Cubic ZrCd2Al from first principles

This crystal was derived from ZrCu2Al (Fm-3m) by replacing Cu by Cd.

Method
PBEsol: plane-wave DFT, gave the structure
SevenNet-l3i5: machine-learned potential, relaxed for itself

Computing times, on virtual CPUs of a shared Intel Xeon (Granite Rapids) server
Method | k-points | One run
PBEsol | 10×10×10 | 18 s on 1 CPU
r2SCAN | 10×10×10 | 12 s on 1 CPU
SevenNet-l3i5 | n/a | under 1 s on 1 CPU
One run is the wall time to compute the 4-atom cell from scratch, at fixed geometry with those k-points, plus any analysis of its bands, orbitals and charges, which differs between methods.

A machine-learned potential finds that this structure, once disturbed, distorts and gains at least 190 meV per atom. The plasma energy is the unscreened one, from the bands' slopes on the Fermi surface, which was sampled on a fine grid of its own, and not on the k-mesh. It is not the plasmon's energy, which is shifted by transitions between bands. Among metals that have been measured, Drude fits to optical data mostly come within 10% of such values for simple and noble metals. They are up to about 40% lower for transition metals and their compounds, and lower still for strongly correlated ones. The product ρλ of resistivity and mean free path follows from the Fermi surface alone, which was sampled on a fine grid of its own, and not on the k-mesh. It assumes one mean free path λ for all electrons, and gives neither ρ nor λ by itself. The smaller it is, the less resistivity a thin film's or wire's surfaces add. As a guide to real films it is rough: among metals that have been measured, fits to resistivity against thickness match it for some, and are larger for most, at times tenfold.

Structure
The crystal is cubic, Fm-3m (No. 225), with a = 6.793 Å. Its sites are Al 4a (0, 0, 0); Cd 8c (1/4, 1/4, 1/4); Zr 4b (0, 0, 1/2).

Properties
Property | PBEsol | SevenNet-l3i5
Formation energy (eV/atom) | 0.098 | −0.013
Volume per atom (Å³) | 19.59 | 20.53
Drude plasma energy (mean over directions), in eV | 5.36 | n/a
Resistivity times mean free path, ρλ (mean over directions), in 10⁻¹⁶ Ω m² | 8.92 | n/a

It has no band gap in PBEsol, and the states at the Fermi level are mainly Zr d.

Stability
At 0 K, PBEsol finds it unstable against strain. In PBEsol it is unstable against its elements.